Relaxed structures: Sc2AsTe

A uniaxial stress strained Sc2AsTe along [11-20]. Positive strain is tensile. Indices refer to the conventional cell of the ordered crystal (R-3m). The atoms and the rest of the lattice relaxed, so that the only stress is the imposed one.

Sc2AsTe (R-3m), relaxed in r2SCAN (our DFT code):
{"group": "R-3m", "cell": {"a": 3.981, "c": 20.048}, "sites": [["As", "3a", 0, 0, 0], ["Sc", "6c", 0, 0, 0.2621], ["Te", "3b", 0, 0, 0.5]]}

Sc2AsTe (R-3m), relaxed in PBEsol (VASP):
{"group": "R-3m", "cell": {"a": 3.933, "c": 19.835}, "sites": [["As", "3a", 0, 0, 0], ["Sc", "6c", 0, 0, 0.2617], ["Te", "3b", 0, 0, 0.5]]}

Sc2AsTe (R-3m), relaxed in LDA (our DFT code):
{"group": "R-3m", "cell": {"a": 3.89, "c": 19.604}, "sites": [["As", "3a", 0, 0, 0], ["Sc", "6c", 0, 0, 0.2616], ["Te", "3b", 0, 0, 0.5]]}

Sc2AsTe (R-3m), relaxed in BEEF-vdW (VASP):
{"group": "R-3m", "cell": {"a": 4.003, "c": 20.165}, "sites": [["As", "3a", 0, 0, 0], ["Sc", "6c", 0, 0, 0.2624], ["Te", "3b", 0, 0, 0.5]]}

Sc2AsTe (R-3m), relaxed in HSE06 (our DFT code):
{"group": "R-3m", "cell": {"a": 3.964, "c": 20.011}, "sites": [["As", "3a", 0, 0, 0], ["Sc", "6c", 0, 0, 0.2622], ["Te", "3b", 0, 0, 0.5]]}

Sc2AsTe (R-3m), +1% uniaxial strain along [11-20], relaxed in r2SCAN (our DFT code):
{"group": "C2/m", "cell": {"a": 6.882, "b": 4.022, "c": 7.053, "beta": 109.16}, "sites": [["As", "2a", 0, 0, 0], ["Sc", "4i", 0.2377, 0.5, 0.2136], ["Te", "2d", 0, 0.5, 0.5]]}

Sc2AsTe (R-3m), +1% uniaxial strain along [11-20], relaxed in PBEsol (VASP):
{"group": "C2/m", "cell": {"a": 6.799, "b": 3.973, "c": 6.976, "beta": 109.18}, "sites": [["As", "2a", 0, 0, 0], ["Sc", "4i", 0.2381, 0.5, 0.2148], ["Te", "2d", 0, 0.5, 0.5]]}

Sc2AsTe (R-3m), +1% uniaxial strain along [11-20], relaxed in LDA (our DFT code):
{"group": "C2/m", "cell": {"a": 6.723, "b": 3.929, "c": 6.895, "beta": 109.19}, "sites": [["As", "2a", 0, 0, 0], ["Sc", "4i", 0.2383, 0.5, 0.2152], ["Te", "2d", 0, 0.5, 0.5]]}

Sc2AsTe (R-3m), +1% uniaxial strain along [11-20], relaxed in BEEF-vdW (VASP):
{"group": "C2/m", "cell": {"a": 6.919, "b": 4.043, "c": 7.094, "beta": 109.16}, "sites": [["As", "2a", 0, 0, 0], ["Sc", "4i", 0.2374, 0.5, 0.2127], ["Te", "2d", 0, 0.5, 0.5]]}

Sc2AsTe (R-3m), +1% uniaxial strain along [11-20], relaxed in HSE06 (our DFT code):
{"group": "C2/m", "cell": {"a": 6.853, "b": 4.004, "c": 7.037, "beta": 109.12}, "sites": [["As", "2a", 0, 0, 0], ["Sc", "4i", 0.2376, 0.5, 0.2134], ["Te", "2d", 0, 0.5, 0.5]]}

Sc2AsTe (R-3m), +2% uniaxial strain along [11-20], relaxed in r2SCAN (our DFT code):
{"group": "C2/m", "cell": {"a": 6.869, "b": 4.061, "c": 7.039, "beta": 109.33}, "sites": [["As", "2a", 0, 0, 0], ["Sc", "4i", 0.2376, 0.5, 0.2135], ["Te", "2d", 0, 0.5, 0.5]]}

Sc2AsTe (R-3m), +2% uniaxial strain along [11-20], relaxed in PBEsol (VASP):
{"group": "C2/m", "cell": {"a": 6.785, "b": 4.012, "c": 6.961, "beta": 109.39}, "sites": [["As", "2a", 0, 0, 0], ["Sc", "4i", 0.238, 0.5, 0.2148], ["Te", "2d", 0, 0.5, 0.5]]}

Sc2AsTe (R-3m), +2% uniaxial strain along [11-20], relaxed in LDA (our DFT code):
{"group": "C2/m", "cell": {"a": 6.71, "b": 3.967, "c": 6.88, "beta": 109.41}, "sites": [["As", "2a", 0, 0, 0], ["Sc", "4i", 0.2381, 0.5, 0.2152], ["Te", "2d", 0, 0.5, 0.5]]}

Sc2AsTe (R-3m), +2% uniaxial strain along [11-20], relaxed in BEEF-vdW (VASP):
{"group": "C2/m", "cell": {"a": 6.905, "b": 4.083, "c": 7.08, "beta": 109.34}, "sites": [["As", "2a", 0, 0, 0], ["Sc", "4i", 0.2371, 0.5, 0.2126], ["Te", "2d", 0, 0.5, 0.5]]}

Sc2AsTe (R-3m), +2% uniaxial strain along [11-20], relaxed in HSE06 (our DFT code):
{"group": "C2/m", "cell": {"a": 6.84, "b": 4.044, "c": 7.022, "beta": 109.29}, "sites": [["As", "2a", 0, 0, 0], ["Sc", "4i", 0.2375, 0.5, 0.2134], ["Te", "2d", 0, 0.5, 0.5]]}

Sc2AsTe (R-3m), +3% uniaxial strain along [11-20], relaxed in r2SCAN (our DFT code):
{"group": "C2/m", "cell": {"a": 6.855, "b": 4.101, "c": 7.025, "beta": 109.48}, "sites": [["As", "2a", 0, 0, 0], ["Sc", "4i", 0.2374, 0.5, 0.2135], ["Te", "2d", 0, 0.5, 0.5]]}

Sc2AsTe (R-3m), +3% uniaxial strain along [11-20], relaxed in PBEsol (VASP):
{"group": "C2/m", "cell": {"a": 6.772, "b": 4.051, "c": 6.947, "beta": 109.6}, "sites": [["As", "2a", 0, 0, 0], ["Sc", "4i", 0.2378, 0.5, 0.2148], ["Te", "2d", 0, 0.5, 0.5]]}

Sc2AsTe (R-3m), +3% uniaxial strain along [11-20], relaxed in LDA (our DFT code):
{"group": "C2/m", "cell": {"a": 6.696, "b": 4.006, "c": 6.866, "beta": 109.63}, "sites": [["As", "2a", 0, 0, 0], ["Sc", "4i", 0.238, 0.5, 0.2152], ["Te", "2d", 0, 0.5, 0.5]]}

Sc2AsTe (R-3m), +3% uniaxial strain along [11-20], relaxed in BEEF-vdW (VASP):
{"group": "C2/m", "cell": {"a": 6.891, "b": 4.123, "c": 7.067, "beta": 109.51}, "sites": [["As", "2a", 0, 0, 0], ["Sc", "4i", 0.2369, 0.5, 0.2126], ["Te", "2d", 0, 0.5, 0.5]]}

Sc2AsTe (R-3m), +3% uniaxial strain along [11-20], relaxed in HSE06 (our DFT code):
{"group": "C2/m", "cell": {"a": 6.827, "b": 4.083, "c": 7.007, "beta": 109.45}, "sites": [["As", "2a", 0, 0, 0], ["Sc", "4i", 0.2374, 0.5, 0.2134], ["Te", "2d", 0, 0.5, 0.5]]}

Sc2AsTe (R-3m), +3% uniaxial strain along [11-20], other dimensions held, relaxed in r2SCAN (our DFT code):
{"group": "C2/m", "cell": {"a": 6.897, "b": 4.101, "c": 7.067, "beta": 108.98}, "sites": [["As", "2a", 0, 0, 0], ["Sc", "4i", 0.2368, 0.5, 0.2129], ["Te", "2d", 0, 0.5, 0.5]]}

Sc2AsTe (R-3m), +3% uniaxial strain along [11-20], other dimensions held, relaxed in PBEsol (VASP):
{"group": "C2/m", "cell": {"a": 6.813, "b": 4.051, "c": 6.991, "beta": 108.96}, "sites": [["As", "2a", 0, 0, 0], ["Sc", "4i", 0.237, 0.5, 0.214], ["Te", "2d", 0, 0.5, 0.5]]}

Sc2AsTe (R-3m), +3% uniaxial strain along [11-20], other dimensions held, relaxed in LDA (our DFT code):
{"group": "C2/m", "cell": {"a": 6.737, "b": 4.006, "c": 6.91, "beta": 108.97}, "sites": [["As", "2a", 0, 0, 0], ["Sc", "4i", 0.2372, 0.5, 0.2145], ["Te", "2d", 0, 0.5, 0.5]]}

Sc2AsTe (R-3m), +3% uniaxial strain along [11-20], other dimensions held, relaxed in BEEF-vdW (VASP):
{"group": "C2/m", "cell": {"a": 6.933, "b": 4.123, "c": 7.108, "beta": 108.97}, "sites": [["As", "2a", 0, 0, 0], ["Sc", "4i", 0.2362, 0.5, 0.2119], ["Te", "2d", 0, 0.5, 0.5]]}

Sc2AsTe (R-3m), +3% uniaxial strain along [11-20], other dimensions held, relaxed in HSE06 (our DFT code):
{"group": "C2/m", "cell": {"a": 6.867, "b": 4.083, "c": 7.052, "beta": 108.94}, "sites": [["As", "2a", 0, 0, 0], ["Sc", "4i", 0.2366, 0.5, 0.2126], ["Te", "2d", 0, 0.5, 0.5]]}
